Relaxed structures: SrNi4O8

The amount of Mg in SrNi4O8 was varied, by putting it in place of one Ni atom (site 1 of 2) in cells of 52 and 13 atoms. In each cell the atoms and the lattice relaxed.

SrNi4O8 (R-3m), spin-polarized, relaxed in AM05 (VASP):
{"group": "R-3m", "cell": {"a": 5.661, "c": 17.633}, "sites": [["Ni", "3b", 0, 0, 0.5], ["Ni", "9d", 0, 0.5, 0.5], ["O", "6c", 0, 0, 0.2207], ["O", "18h", 0.0092, 0.5046, 0.7784], ["Sr", "3a", 0, 0, 0]]}

Mg substituting for Ni (site 1 of 2) in SrNi4O8 (R-3m), 6.25% Mg, spin-polarized, relaxed in PBEsol (our DFT code):
{"group": "R-3m", "cell": {"a": 11.317, "c": 17.6}, "sites": [["Mg", "3b", 0, 0, 0.5], ["Ni", "9d", 0, 0.5, 0.5], ["Ni", "18g", 0, 0.2507, 0.5], ["Ni", "18h", 0.083, 0.1659, 0.1657], ["O", "6c", 0, 0, 0.22], ["O", "18h", 0.0006, 0.5003, 0.7787], ["O", "18h", 0.0805, 0.161, 0.8897], ["O", "18h", 0.0897, 0.1793, 0.4436], ["O", "36i", 0.0032, 0.2502, 0.2209], ["Sr", "3a", 0, 0, 0], ["Sr", "9e", 0, 0.5, 0]]}

Mg substituting for Ni (site 1 of 2) in SrNi4O8 (R-3m), 25% Mg, spin-polarized, relaxed in PBEsol (our DFT code):
{"group": "R-3m", "cell": {"a": 5.682, "c": 17.747}, "sites": [["Mg", "3b", 0, 0, 0.5], ["Ni", "9d", 0, 0.5, 0.5], ["O", "6c", 0, 0, 0.2189], ["O", "18h", 0.0218, 0.5109, 0.7773], ["Sr", "3a", 0, 0, 0]]}

Mg substituting for Ni (site 1 of 2) in SrNi4O8 (R-3m), 25% Mg, spin-polarized, relaxed in AM05 (VASP):
{"group": "R-3m", "cell": {"a": 5.694, "c": 17.826}, "sites": [["Mg", "3b", 0, 0, 0.5], ["Ni", "9d", 0, 0.5, 0.5], ["O", "6c", 0, 0, 0.2185], ["O", "18h", 0.0219, 0.5109, 0.7776], ["Sr", "3a", 0, 0, 0]]}
